Relaxed structures: LaLuO3

Biaxial strain was applied to LaLuO3 in the (11-20) plane. Positive strain is tensile. Indices refer to the conventional cell of the ordered crystal (P3m1). The atoms and the rest of the lattice relaxed, so that the only stress is the imposed one.

LaLuO3 (P3m1), -1.6% biaxial strain in the (11-20) plane, relaxed in r2SCAN (VASP):
{"group": "Cm", "cell": {"a": 6.421, "b": 3.833, "c": 5.853, "beta": 90.0}, "sites": [["La", "2a", 0.0031, 0, 0.7736], ["Lu", "2a", 0.1605, 0.5, 0.2633], ["O", "2a", 0.1637, 0.5, 0.6305], ["O", "2a", 0.3395, 0, 0.0047], ["O", "2a", 0.4998, 0.5, 0.3279]]}

LaLuO3 (P3m1), -1.6% biaxial strain in the (11-20) plane, relaxed in PBEsol (VASP):
{"group": "Cm", "cell": {"a": 6.387, "b": 3.813, "c": 5.779, "beta": 90.0}, "sites": [["La", "2a", 0.0028, 0, 0.7748], ["Lu", "2a", 0.1613, 0.5, 0.2629], ["O", "2a", 0.0001, 0, 0.3274], ["O", "2a", 0.1636, 0.5, 0.6314], ["O", "2a", 0.3389, 0, 0.0036]]}

LaLuO3 (P3m1), -0.8% biaxial strain in the (11-20) plane, relaxed in r2SCAN (VASP):
{"group": "Cm", "cell": {"a": 6.473, "b": 3.798, "c": 5.901, "beta": 90.0}, "sites": [["La", "2a", 0.0014, 0, 0.7735], ["Lu", "2a", 0.1639, 0.5, 0.2641], ["O", "2a", 0.1652, 0.5, 0.6297], ["O", "2a", 0.3364, 0, 0.0042], ["O", "2a", 0.4999, 0.5, 0.3285]]}

LaLuO3 (P3m1), -0.8% biaxial strain in the (11-20) plane, relaxed in PBEsol (VASP):
{"group": "Cm", "cell": {"a": 6.439, "b": 3.78, "c": 5.825, "beta": 90.0}, "sites": [["La", "2a", 0.0014, 0, 0.7746], ["Lu", "2a", 0.1639, 0.5, 0.2639], ["O", "2a", 0.1651, 0.5, 0.6306], ["O", "2a", 0.3363, 0, 0.003], ["O", "2a", 0.5, 0.5, 0.328]]}

LaLuO3 (P3m1), +0.8% biaxial strain in the (11-20) plane, relaxed in r2SCAN (VASP):
{"group": "Cm", "cell": {"a": 6.578, "b": 3.732, "c": 5.996, "beta": 90.0}, "sites": [["La", "2a", 0.0015, 0, 0.2267], ["Lu", "2a", 0.3297, 0, 0.7339], ["O", "2a", 0.1707, 0.5, 0.997], ["O", "2a", 0.3318, 0, 0.3716], ["O", "2a", 0.4995, 0.5, 0.6706]]}

LaLuO3 (P3m1), +0.8% biaxial strain in the (11-20) plane, relaxed in PBEsol (VASP):
{"group": "Cm", "cell": {"a": 6.543, "b": 3.716, "c": 5.919, "beta": 90.0}, "sites": [["La", "2a", 0.0014, 0, 0.2257], ["Lu", "2a", 0.3303, 0, 0.734], ["O", "2a", 0.1701, 0.5, 0.9984], ["O", "2a", 0.3318, 0, 0.3708], ["O", "2a", 0.4998, 0.5, 0.6711]]}

LaLuO3 (P3m1), +1.6% biaxial strain in the (11-20) plane, relaxed in r2SCAN (VASP):
{"group": "Cm", "cell": {"a": 6.63, "b": 3.701, "c": 6.044, "beta": 90.0}, "sites": [["La", "2a", 0.0028, 0, 0.2266], ["Lu", "2a", 0.3265, 0, 0.7325], ["O", "2a", 0.1745, 0.5, 0.998], ["O", "2a", 0.3303, 0, 0.3722], ["O", "2a", 0.4991, 0.5, 0.6706]]}

LaLuO3 (P3m1), +1.6% biaxial strain in the (11-20) plane, relaxed in PBEsol (VASP):
{"group": "Cm", "cell": {"a": 6.595, "b": 3.684, "c": 5.966, "beta": 90.0}, "sites": [["La", "2a", 0.0027, 0, 0.2258], ["Lu", "2a", 0.3271, 0, 0.733], ["O", "2a", 0.1738, 0.5, 0.9991], ["O", "2a", 0.3304, 0, 0.3714], ["O", "2a", 0.4993, 0.5, 0.6708]]}

LaLuO3 (P3m1), +1.6% biaxial strain in the (11-20) plane, other dimensions held, relaxed in r2SCAN (VASP):
{"group": "Cm", "cell": {"a": 6.63, "b": 3.768, "c": 6.044, "beta": 90.0}, "sites": [["La", "2a", 0.0015, 0, 0.2256], ["Lu", "2a", 0.3295, 0, 0.7305], ["O", "2a", 0.1709, 0.5, 0.0005], ["O", "2a", 0.3321, 0, 0.3714], ["O", "2a", 0.4993, 0.5, 0.6721]]}

LaLuO3 (P3m1), +1.6% biaxial strain in the (11-20) plane, other dimensions held, relaxed in PBEsol (VASP):
{"group": "Cm", "cell": {"a": 6.595, "b": 3.748, "c": 5.966, "beta": 90.0}, "sites": [["La", "2a", 0.0014, 0, 0.2251], ["Lu", "2a", 0.3302, 0, 0.7312], ["O", "2a", 0.1701, 0.5, 0.0012], ["O", "2a", 0.332, 0, 0.3705], ["O", "2a", 0.4996, 0.5, 0.6719]]}
